Relaxed structures from a DFT study of Al on Sc's site in Sc2O3 (Ia-3)

They can include metastable forms and reference structures, such as a clean host or a free molecule. Learned potentials proposed many of the starting structures, and made any amorphous part.

A periodic cell (AlO48Sc31), relaxed in r2SCAN:
80
Lattice="0 0 -9.8336 0 9.8336 0 9.8336 0 0" pbc="T T T"
Sc 7.407 2.068 -9.816
Sc 2.441 2.788 -9.821
O 8.53 8.594 -9.011
O 3.542 1.291 -8.901
O 6.325 3.624 -8.897
O 1.393 6.232 -8.904
O 9.008 1.301 -8.596
O 5.857 6.325 -8.556
O 3.948 8.438 -8.554
O 0.933 3.544 -8.543
O 1.238 9.006 -8.534
O 6.231 0.928 -8.441
O 3.626 3.98 -8.437
O 8.548 5.887 -8.444
Sc 0.018 7.408 -7.769
Sc 4.926 2.462 -7.728
Sc 2.788 0.011 -7.397
Sc 2.107 4.93 -7.373
Sc 7.029 4.928 -7.382
Sc 7.765 9.812 -7.412
Sc 0.012 2.441 -7.047
Sc 4.906 7.38 -7.034
O 1.292 0.932 -6.295
O 8.551 3.975 -6.328
O 3.626 5.86 -6.309
O 6.21 8.893 -6.329
O 3.978 1.395 -6.21
O 5.856 3.527 -6.209
O 0.936 6.327 -6.211
O 8.902 8.436 -6.233
O 8.438 1.284 -5.89
O 1.396 3.627 -5.858
O 6.306 6.206 -5.859
O 3.507 8.552 -5.864
Sc 0 0 -4.921
Sc 4.916 0 -4.919
Sc 2.462 2.107 -4.911
Sc 7.378 2.802 -4.929
Sc 4.915 4.916 -4.918
Sc 9.832 4.917 -4.919
Sc 2.453 7.032 -4.909
Sc 7.37 7.724 -4.929
O 6.323 1.282 -3.976
O 3.523 3.627 -3.98
O 8.434 6.204 -3.981
O 1.392 8.551 -3.95
O 0.93 1.396 -3.604
O 8.895 3.505 -3.626
O 3.974 6.306 -3.63
O 5.855 8.436 -3.63
O 3.621 0.94 -3.51
O 6.205 3.972 -3.529
O 1.28 5.858 -3.511
O 8.541 8.9 -3.544
Sc 4.923 2.453 -2.804
Sc 9.822 7.392 -2.791
Sc 2.803 4.905 -2.456
Sc 7.723 4.903 -2.465
Sc 2.066 0.02 -2.425
Sc 7.044 9.823 -2.443
Sc 9.812 2.424 -2.068
Sc 4.905 7.371 -2.112
O 1.283 3.945 -1.395
O 6.204 5.854 -1.401
O 3.602 8.905 -1.397
O 8.593 0.827 -1.304
O 5.883 1.395 -1.285
O 3.972 3.507 -1.282
O 8.896 6.29 -1.295
O 0.825 8.53 -1.241
O 8.436 3.601 -0.932
O 3.505 6.21 -0.942
O 6.291 8.541 -0.939
O 1.302 1.24 -0.825
Al 0.003 0.004 0
Sc 4.916 -0.001 -0.003
Sc 4.915 4.917 -0.004
Sc 9.832 4.916 -0.003
Sc 7.39 7.046 -0.016
Sc 2.424 7.764 -0.024

A periodic cell (AlO48Sc31, charge +2), relaxed in r2SCAN:
80
Lattice="0 0 -9.8336 0 9.8336 0 9.8336 0 0" pbc="T T T"
Sc 2.429 2.801 -9.824
Sc 2.664 7.595 -9.795
O 8.482 8.662 -8.98
O 1.167 9.001 -8.977
O 3.536 1.299 -8.908
O 6.325 3.632 -8.897
O 1.413 6.239 -8.864
O 8.949 1.371 -8.597
O 5.845 6.33 -8.56
O 0.932 3.55 -8.547
O 3.63 3.988 -8.452
O 3.952 8.449 -8.499
O 6.212 0.951 -8.447
O 8.543 5.91 -8.449
Sc 9.787 7.359 -7.785
Sc 4.929 2.489 -7.732
Sc 7.732 0.001 -7.386
Sc 2.116 4.922 -7.365
Sc 7.025 4.927 -7.379
Sc 2.9 0.077 -7.346
Sc 0.008 2.447 -7.051
Sc 4.919 7.358 -7.002
O 1.289 0.832 -6.382
O 8.549 3.96 -6.351
O 3.617 5.871 -6.293
O 6.206 8.898 -6.318
O 3.981 1.386 -6.211
O 5.86 3.527 -6.215
O 0.925 6.336 -6.215
O 8.919 8.442 -6.24
O 8.475 1.272 -5.86
O 1.393 3.587 -5.875
O 6.315 6.204 -5.86
O 3.493 8.566 -5.831
Sc 0.005 4.883 -4.956
Sc 7.373 7.732 -4.953
Sc 2.459 2.106 -4.908
Sc 7.38 2.793 -4.935
Sc 4.917 4.91 -4.926
Sc 2.451 7.034 -4.888
Sc 0.008 9.823 -4.894
Sc 4.931 9.82 -4.895
O 6.321 1.275 -3.978
O 3.528 3.604 -3.998
O 8.443 6.195 -4.002
O 1.401 8.526 -3.717
O 0.954 1.399 -3.627
O 8.885 3.51 -3.646
O 3.964 6.29 -3.636
O 5.865 8.429 -3.643
O 3.623 0.935 -3.487
O 6.209 3.975 -3.53
O 1.269 5.82 -3.544
O 8.548 8.868 -3.536
Sc 9.749 7.272 -2.879
Sc 4.937 2.462 -2.812
Sc 2.804 4.872 -2.488
Sc 7.715 4.894 -2.468
Sc 7.035 9.818 -2.463
Sc 2.139 0.09 -2.385
Sc 9.813 2.467 -2.108
Sc 4.936 7.354 -2.149
O 1.278 3.968 -1.401
O 6.234 5.867 -1.401
O 3.6 8.849 -1.374
O 8.559 0.857 -1.333
O 5.87 1.392 -1.291
O 3.963 3.489 -1.296
O 8.932 6.346 -1.295
O 3.56 6.149 -0.975
O 6.285 8.549 -0.958
O 8.437 3.628 -0.946
O 1.234 1.274 -0.845
O 0.896 8.576 -0.624
Sc 4.932 0.017 -0.011
Al 9.628 0.222 -0.001
Sc 7.354 2.118 -0.001
Sc 0.011 4.915 -0.01
Sc 4.948 4.884 -0.02
Sc 7.371 7.077 -0.016

A periodic cell (AlO48Sc31), relaxed in r2SCAN:
80
Lattice="0 0 -9.8336 0 9.8336 0 9.8336 0 0" pbc="T T T"
Sc 0.04 0.02 -9.808
Sc 4.889 0.016 -9.807
Sc 2.452 2.79 -9.818
Sc 7.378 7.038 -9.828
Sc 2.475 7.754 -9.803
O 6.305 3.63 -8.895
O 1.399 6.224 -8.891
O 8.479 8.557 -8.897
O 3.413 1.235 -8.794
O 8.896 1.399 -8.545
O 0.933 3.53 -8.55
O 5.836 6.332 -8.548
O 3.945 8.532 -8.485
O 6.199 0.945 -8.441
O 3.625 3.967 -8.44
O 8.544 5.873 -8.432
O 1.386 8.96 -8.365
Sc 4.892 2.438 -7.716
Sc 0.033 7.397 -7.723
Al 2.79 0.001 -7.376
Sc 7.729 -0.001 -7.378
Sc 2.107 4.916 -7.379
Sc 7.023 4.917 -7.378
Sc 0.032 2.436 -7.033
Sc 4.889 7.397 -7.036
O 1.386 0.876 -6.386
O 3.945 1.306 -6.266
O 8.544 3.96 -6.322
O 3.624 5.865 -6.317
O 6.199 8.888 -6.315
O 5.836 3.504 -6.205
O 0.933 6.301 -6.207
O 8.896 8.434 -6.211
O 3.411 8.602 -5.96
O 8.479 1.277 -5.86
O 1.399 3.61 -5.865
O 6.305 6.203 -5.861
Sc 2.474 2.082 -4.948
Sc 7.377 2.795 -4.928
Sc 4.914 4.921 -4.921
Sc 9.832 4.907 -4.921
Sc 2.452 7.042 -4.94
Sc 7.374 7.722 -4.919
Sc 0.038 9.814 -4.945
Sc 4.891 9.819 -4.948
O 6.298 1.276 -3.999
O 3.523 3.621 -3.989
O 8.442 6.204 -3.979
O 1.401 8.537 -3.959
O 0.945 1.391 -3.663
O 8.889 3.516 -3.635
O 3.97 6.322 -3.638
O 5.846 8.436 -3.634
O 3.628 0.928 -3.54
O 6.206 3.973 -3.528
O 1.287 5.854 -3.531
O 8.552 8.898 -3.534
Sc 4.914 2.453 -2.818
Sc 0.002 7.376 -2.801
Sc 2.109 0.001 -2.462
Sc 7.024 0 -2.461
Sc 2.803 4.916 -2.46
Sc 7.722 4.917 -2.46
Sc 0.001 2.458 -2.121
Sc 4.912 7.38 -2.104
O 8.553 0.935 -1.387
O 1.286 3.98 -1.392
O 6.205 5.861 -1.393
O 3.627 8.906 -1.38
O 5.846 1.398 -1.287
O 3.97 3.512 -1.285
O 8.89 6.317 -1.286
O 0.946 8.441 -1.258
O 1.4 1.294 -0.963
O 8.442 3.63 -0.944
O 3.521 6.215 -0.932
O 6.298 8.556 -0.923
Sc 7.374 2.112 -0.003
Sc 4.914 4.915 -0.001
Sc 9.832 4.926 -0.001

A periodic cell (AlO48Sc31, charge +2), relaxed in r2SCAN:
80
Lattice="0 0 -9.8336 0 9.8336 0 9.8336 0 0" pbc="T T T"
Sc 2.458 2.788 -9.822
Sc 7.383 7.046 -9.827
O 6.3 3.631 -8.89
O 8.517 8.555 -8.88
O 3.457 1.23 -8.804
O 1.391 6.342 -8.839
O 8.858 1.425 -8.576
O 0.931 3.574 -8.572
O 5.829 6.342 -8.554
O 3.869 8.533 -8.486
O 6.191 0.942 -8.437
O 3.624 3.972 -8.448
O 8.534 5.857 -8.421
O 1.246 9.302 -7.941
Sc 4.898 2.459 -7.721
Sc 9.773 7.32 -7.651
Al 3.056 0.002 -7.374
Sc 7.723 0 -7.376
Sc 2.113 4.916 -7.378
Sc 7.002 4.916 -7.377
Sc 9.771 2.515 -7.102
Sc 4.897 7.375 -7.028
O 1.254 0.516 -6.824
O 3.866 1.305 -6.26
O 8.534 3.975 -6.33
O 3.623 5.86 -6.306
O 6.19 8.893 -6.314
O 5.828 3.492 -6.197
O 0.931 6.257 -6.182
O 8.857 8.409 -6.176
O 8.522 1.279 -5.872
O 1.391 3.49 -5.913
O 6.301 6.201 -5.862
O 3.458 8.605 -5.946
Sc 2.552 2.158 -4.859
Sc 7.382 2.786 -4.924
Sc 0.009 4.887 -4.899
Sc 4.933 4.932 -4.916
Sc 2.46 7.042 -4.932
Sc 7.361 7.694 -4.907
Sc 4.915 9.813 -4.912
Sc 9.796 9.755 -4.88
O 6.319 1.273 -3.997
O 3.533 3.633 -3.973
O 8.466 6.195 -3.972
O 1.399 8.531 -3.937
O 0.976 1.381 -3.748
O 8.894 3.505 -3.64
O 3.978 6.322 -3.638
O 5.858 8.441 -3.633
O 3.659 0.95 -3.507
O 6.216 3.972 -3.529
O 1.299 5.843 -3.523
O 8.558 8.883 -3.509
Sc 4.95 2.462 -2.79
Sc 0.02 7.353 -2.775
Sc 2.133 -0.001 -2.46
Sc 7.024 -0.001 -2.459
Sc 2.814 4.917 -2.458
Sc 7.724 4.917 -2.459
Sc 0.02 2.48 -2.143
Sc 4.948 7.371 -2.127
O 8.559 0.95 -1.411
O 1.298 3.99 -1.396
O 6.215 5.861 -1.389
O 3.657 8.885 -1.407
O 5.859 1.393 -1.285
O 3.978 3.511 -1.28
O 8.895 6.327 -1.279
O 0.976 8.449 -1.169
O 1.397 1.298 -0.984
O 8.466 3.638 -0.948
O 3.531 6.204 -0.943
O 6.318 8.559 -0.92
Sc 2.553 7.68 -0.051
Sc 4.915 0.022 -0.005
Sc 9.796 0.075 -0.037
Sc 7.362 2.138 -0.012
Sc 0.008 4.946 -0.019
Sc 4.933 4.902 -0.003

A periodic cell (AlO48Sc31, charge -2), relaxed in r2SCAN:
80
Lattice="0 0 -9.8336 0 9.8336 0 9.8336 0 0" pbc="T T T"
Sc 7.36 2.119 -9.829
Sc 4.902 4.945 -9.82
Sc 9.818 4.93 -9.814
Sc 7.388 7.034 -9.804
Sc 2.439 7.763 -9.822
Sc 4.863 0.025 -9.746
O 3.643 1.434 -9.063
O 6.301 3.65 -8.904
O 1.394 6.226 -8.885
O 8.452 8.55 -8.885
O 8.889 1.4 -8.558
O 0.928 3.515 -8.555
O 5.821 6.37 -8.532
O 1.283 9.025 -8.536
O 6.22 0.94 -8.414
O 3.613 4.024 -8.444
O 8.527 5.834 -8.446
O 3.782 8.538 -8.362
Sc 4.873 2.437 -7.729
Sc 0.119 7.445 -7.619
Sc 2.074 4.887 -7.38
Sc 7.03 4.924 -7.37
Sc 7.731 9.82 -7.371
Al 2.349 9.187 -7.066
Sc 0.05 2.393 -7.034
Sc 4.891 7.412 -6.987
O 1.462 0.853 -6.398
O 8.547 3.911 -6.334
O 3.579 5.881 -6.321
O 6.205 8.906 -6.308
O 5.879 3.562 -6.214
O 0.79 6.085 -6.225
O 8.793 8.387 -6.197
O 4.103 1.511 -6.115
O 8.515 1.245 -5.868
O 1.401 3.543 -5.855
O 6.283 6.218 -5.851
O 3.588 8.607 -5.761
Sc 2.285 7.087 -5.088
Sc 0.131 9.678 -5.018
Sc 4.941 0.059 -4.945
Sc 2.517 2.069 -4.946
Sc 7.374 2.775 -4.949
Sc 9.817 4.826 -4.896
Sc 4.885 4.935 -4.917
Sc 7.354 7.713 -4.886
O 3.515 3.632 -3.976
O 8.414 6.162 -3.965
O 6.353 1.293 -3.949
O 1.424 8.515 -3.867
O 0.961 1.36 -3.667
O 8.848 3.468 -3.622
O 1.266 5.842 -3.561
O 3.994 6.312 -3.621
O 5.862 8.457 -3.608
O 3.657 0.941 -3.48
O 6.196 3.979 -3.534
O 8.562 8.858 -3.52
Sc 4.928 2.466 -2.79
Sc 9.827 7.353 -2.797
Sc 2.807 4.957 -2.491
Sc 2.115 0.012 -2.447
Sc 7.703 4.901 -2.449
Sc 7.029 9.819 -2.445
Sc 0.012 2.443 -2.138
Sc 4.903 7.39 -2.112
O 8.537 0.957 -1.413
O 1.276 4 -1.423
O 6.201 5.865 -1.384
O 5.859 1.389 -1.274
O 3.99 3.582 -1.312
O 8.885 6.306 -1.281
O 0.917 8.43 -1.277
O 3.624 8.901 -1.341
O 1.379 1.306 -0.964
O 8.44 3.625 -0.939
O 3.509 6.236 -0.926
O 6.303 8.546 -0.909
Sc 9.812 0.012 -0.024
Sc 2.471 2.826 -0.023

A periodic cell (AlO48Sc31, charge +1, atomic moments summing to 0.9 μB), relaxed in r2SCAN:
80
Lattice="0 0 -9.8336 0 9.8336 0 9.8336 0 0" pbc="T T T"
Sc 0.03 0.026 -9.82
Sc 4.901 0.018 -9.815
Sc 2.448 2.788 -9.82
Sc 7.38 7.042 -9.831
Sc 2.476 7.741 -9.821
O 6.307 3.633 -8.892
O 1.4 6.229 -8.89
O 8.484 8.56 -8.896
O 3.404 1.224 -8.775
O 0.935 3.534 -8.552
O 8.898 1.401 -8.549
O 5.836 6.335 -8.55
O 3.937 8.512 -8.495
O 6.196 0.947 -8.44
O 3.627 3.961 -8.435
O 8.545 5.875 -8.43
O 1.392 8.964 -8.343
Sc 4.9 2.441 -7.712
Sc 0.019 7.389 -7.713
Al 2.788 0.011 -7.371
Sc 7.726 0.003 -7.38
Sc 2.111 4.913 -7.379
Sc 7.028 4.912 -7.376
Sc 0.019 2.446 -7.043
Sc 4.901 7.391 -7.038
O 1.384 0.875 -6.406
O 3.94 1.322 -6.254
O 8.544 3.961 -6.321
O 3.627 5.873 -6.322
O 6.196 8.886 -6.317
O 5.836 3.501 -6.202
O 0.936 6.298 -6.208
O 8.895 8.434 -6.209
O 3.399 8.613 -5.979
O 8.482 1.276 -5.861
O 1.4 3.603 -5.869
O 6.308 6.197 -5.861
Sc 2.476 2.092 -4.935
Sc 7.378 2.791 -4.924
Sc 4.917 4.921 -4.917
Sc 9.827 4.905 -4.917
Sc 2.448 7.04 -4.936
Sc 7.374 7.719 -4.917
Sc 0.029 9.813 -4.937
Sc 4.903 9.823 -4.94
O 6.3 1.274 -3.998
O 3.519 3.623 -3.988
O 8.439 6.202 -3.979
O 1.408 8.539 -3.962
O 0.947 1.39 -3.668
O 8.887 3.514 -3.635
O 3.968 6.326 -3.641
O 5.847 8.437 -3.636
O 3.633 0.929 -3.539
O 6.201 3.972 -3.526
O 1.284 5.855 -3.531
O 8.555 8.896 -3.531
Sc 4.916 2.454 -2.812
Sc 9.832 7.373 -2.797
Sc 2.118 0.003 -2.462
Sc 7.026 0 -2.46
Sc 2.798 4.915 -2.462
Sc 7.716 4.917 -2.461
Sc 0.001 2.459 -2.127
Sc 4.918 7.381 -2.109
O 8.555 0.935 -1.391
O 1.285 3.979 -1.392
O 6.201 5.864 -1.393
O 3.632 8.905 -1.38
O 5.846 1.398 -1.286
O 3.968 3.511 -1.281
O 8.887 6.32 -1.287
O 0.948 8.44 -1.254
O 1.407 1.291 -0.964
O 8.441 3.63 -0.946
O 3.52 6.213 -0.934
O 6.299 8.559 -0.919
Sc 7.376 2.115 -0.005
Sc 4.919 4.908 -0.004
Sc 9.826 4.923 -0.006

A periodic cell (AlO48Sc31, charge +2), relaxed in r2SCAN:
80
Lattice="0 0 -9.8336 0 9.8336 0 9.8336 0 0" pbc="T T T"
Sc 4.942 0.031 -9.83
Sc 2.473 2.8 -9.793
Sc 0.023 4.909 -9.812
Sc 4.958 4.896 -9.826
Sc 7.363 2.14 -9.734
Sc 2.646 7.656 -9.678
Al 0.052 0.095 -9.609
O 3.564 1.291 -8.889
O 6.354 3.618 -8.865
O 1.416 6.216 -8.887
O 8.54 8.632 -8.942
O 1.295 8.969 -8.667
O 8.989 1.341 -8.618
O 0.951 3.543 -8.527
O 5.879 6.322 -8.544
O 4.037 8.451 -8.508
O 6.217 0.938 -8.427
O 3.654 3.982 -8.416
O 8.563 5.892 -8.448
Sc 0.015 7.391 -7.764
Sc 4.921 2.47 -7.684
Sc 2.809 0.032 -7.377
Sc 7.05 4.936 -7.354
Sc 7.741 9.809 -7.378
Sc 2.123 4.916 -7.343
Sc 0.024 2.465 -7.028
Sc 4.929 7.347 -6.99
O 1.291 0.914 -6.323
O 8.563 3.97 -6.317
O 3.627 5.859 -6.28
O 6.205 8.887 -6.316
O 3.966 1.388 -6.197
O 5.876 3.522 -6.19
O 0.945 6.329 -6.201
O 8.921 8.437 -6.242
O 8.458 1.282 -5.89
O 6.308 6.186 -5.854
O 3.481 8.553 -5.861
O 1.405 3.616 -5.843
Sc 7.359 7.716 -4.974
Sc 2.472 2.115 -4.906
Sc 7.393 2.792 -4.919
Sc 0.017 4.91 -4.917
Sc 4.922 4.903 -4.906
Sc 2.446 7.034 -4.878
Sc 0.001 9.831 -4.928
Sc 4.893 9.821 -4.922
O 6.303 1.262 -3.992
O 3.544 3.609 -3.957
O 8.422 6.2 -3.975
O 1.38 8.542 -3.828
O 8.462 8.888 -3.661
O 0.956 1.416 -3.617
O 8.917 3.509 -3.618
O 3.967 6.287 -3.609
O 5.814 8.412 -3.638
O 3.626 0.93 -3.467
O 6.228 3.963 -3.513
O 1.268 5.859 -3.496
Sc 9.701 7.371 -2.877
Sc 4.957 2.46 -2.794
Sc 2.816 4.899 -2.458
Sc 7.737 4.88 -2.453
Sc 6.977 9.746 -2.536
Sc 2.08 0.095 -2.431
Sc 0.077 2.487 -2.096
Sc 4.899 7.337 -2.103
O 8.813 0.499 -1.493
O 9.788 9.152 -1.475
O 1.313 3.956 -1.383
O 6.247 5.859 -1.383
O 6.03 1.385 -1.291
O 4.007 3.482 -1.267
O 8.964 6.317 -1.284
O 3.455 8.837 -1.335
O 8.476 3.516 -0.951
O 6.251 8.536 -0.953
O 3.558 6.165 -0.911
O 1.307 1.268 -0.767
Sc 7.406 7.074 0

A periodic cell (AlO96Sc63), relaxed in r2SCAN:
160
Lattice="-9.8336 -9.8336 0 -9.8336 0 -9.8336 0 -9.8336 -9.8336" pbc="T T T"
O -11.127 -11.068 -18.843
O -13.804 -13.345 -18.382
O -16.045 -15.691 -18.274
Sc -12.639 -14.74 -17.211
Sc -11.898 -9.855 -17.247
Sc -14.751 -12.289 -16.859
Sc -9.824 -7.395 -16.882
O -13.453 -10.773 -16.157
O -16.042 -13.808 -16.142
O -10.768 -11.23 -16.066
O -8.545 -8.898 -16.134
O -15.691 -18.273 -16.043
O -13.809 -16.144 -16.042
O -18.274 -16.045 -15.691
O -13.36 -13.462 -15.69
O -11.231 -8.548 -15.725
Sc -12.29 -16.859 -14.75
Sc -14.754 -14.754 -14.754
Sc -12.295 -11.94 -14.762
Sc -9.837 -9.832 -14.755
Sc -17.212 -12.639 -14.74
Sc -7.373 -7.727 -14.749
O -13.344 -18.383 -13.803
O -16.143 -16.042 -13.807
O -11.232 -13.464 -13.815
O -8.445 -11.122 -13.813
O -13.352 -8.548 -13.814
O -10.774 -16.156 -13.453
O -15.69 -13.359 -13.462
O -13.816 -11.233 -13.465
O -8.898 -8.443 -13.461
O -10.771 -6.313 -13.464
O -13.461 -15.69 -13.36
O -8.548 -13.815 -13.352
O -11.127 -10.773 -13.368
O -6.202 -8.895 -13.353
O -18.383 -13.804 -13.343
Sc -14.739 -17.212 -12.638
Sc -9.837 -12.293 -12.648
Sc -16.858 -14.75 -12.29
Sc -11.939 -14.761 -12.294
Sc -12.648 -9.839 -12.293
Sc -7.727 -9.836 -12.292
Sc -2.784 -9.843 -12.272
Sc -11.939 -4.916 -12.293
Sc -9.856 -17.247 -11.899
Sc -14.761 -12.295 -11.939
Sc -4.916 -12.294 -11.939
Sc -9.832 -7.375 -11.939
O -8.548 -15.725 -11.231
O -13.465 -13.815 -11.231
O -16.066 -10.768 -11.231
O -6.205 -10.769 -11.224
O -11.122 -8.899 -11.23
O -8.545 -5.854 -11.222
O -11.068 -18.844 -11.127
O -10.772 -13.367 -11.126
O -8.899 -11.231 -11.122
O -18.844 -11.127 -11.068
O -13.812 -8.446 -11.121
O -3.941 -8.437 -11.118
O -5.852 -6.313 -11.119
O -10.768 -3.531 -11.121
O -11.231 -16.066 -10.768
O -16.157 -13.452 -10.772
O -6.313 -13.464 -10.771
O -13.368 -11.127 -10.772
O -3.531 -11.122 -10.768
O -8.436 -8.545 -10.768
O -11.224 -6.205 -10.768
Sc -17.247 -11.897 -9.855
Sc -7.395 -16.883 -9.826
Sc -9.832 -14.756 -9.837
Sc -12.293 -12.648 -9.836
Sc -7.374 -11.939 -9.831
Sc -14.756 -9.837 -9.832
Sc -9.833 -9.833 -9.833
Sc -4.911 -9.829 -9.835
Sc -2.42 -7.769 -9.812
Sc -12.292 -7.728 -9.835
Sc -7.373 -7.019 -9.83
Sc -9.835 -4.911 -9.829
Sc -4.916 -4.916 -9.833
Sc -12.271 -2.784 -9.84
O -8.443 -13.462 -8.898
O -11.23 -11.122 -8.898
O -16.136 -8.544 -8.898
O -6.299 -8.539 -8.894
O -13.354 -6.203 -8.895
O -3.51 -6.214 -8.894
O -8.435 -3.6 -8.898
O -0.821 -8.54 -8.599
O -8.898 -16.136 -8.545
O -13.815 -13.354 -8.547
O -15.726 -11.23 -8.547
O -5.855 -11.221 -8.545
O -10.768 -8.436 -8.544
O -8.895 -6.3 -8.54
O -8.599 -0.822 -8.54
O -11.121 -13.812 -8.444
O -8.544 -10.768 -8.436
O -13.462 -8.898 -8.442
O -3.6 -8.898 -8.435
O -6.202 -5.851 -8.435
O -11.118 -3.942 -8.435
Sc -9.811 -2.42 -7.768
Sc -9.835 -12.292 -7.727
Sc -14.751 -7.373 -7.727
Sc -4.905 -7.372 -7.727
Sc -7.728 -14.751 -7.373
Sc -16.883 -9.824 -7.394
Sc -11.939 -9.831 -7.374
Sc -7.019 -9.828 -7.372
Sc -7.727 -4.906 -7.372
Sc -2.808 -4.916 -7.377
Sc -9.829 -7.374 -7.018
Sc -4.928 -2.455 -7.028
O -13.465 -10.771 -6.313
O -8.54 -8.894 -6.298
O -11.119 -5.852 -6.314
O -1.284 -5.863 -6.323
O -6.205 -3.977 -6.306
O -8.895 -13.354 -6.202
O -10.769 -11.223 -6.205
O -5.851 -8.434 -6.201
O -3.977 -6.308 -6.204
O -8.893 -3.51 -6.214
O -6.314 -11.119 -5.852
O -11.222 -8.545 -5.853
O -8.435 -6.202 -5.851
O -3.524 -3.625 -5.859
O -6.323 -1.284 -5.863
Sc -12.294 -11.94 -4.917
Sc -9.83 -9.835 -4.911
Sc -4.916 -9.833 -4.916
Sc -7.372 -7.726 -4.904
Sc -2.455 -7.028 -4.926
Sc -9.834 -4.916 -4.916
Sc -4.912 -4.912 -4.912
Sc 0 -4.916 -4.916
Sc -7.377 -2.808 -4.916
Sc -4.917 0 -4.916
O -6.307 -6.204 -3.976
O -1.393 -3.622 -3.975
O -8.436 -11.119 -3.942
O -8.898 -8.437 -3.6
O -5.858 -3.523 -3.625
O -3.976 -1.394 -3.623
O -11.122 -10.769 -3.532
O -6.214 -8.893 -3.509
O -3.624 -5.859 -3.524
Sc -9.842 -12.271 -2.784
Sc -4.915 -7.377 -2.807
Sc -7.027 -4.926 -2.455
Sc -7.768 -9.813 -2.42
O -3.622 -3.975 -1.392
O -5.863 -6.322 -1.284
O -8.54 -8.6 -0.822
Sc -4.917 -4.917 0.001
Al 0.001 0.001 0.001
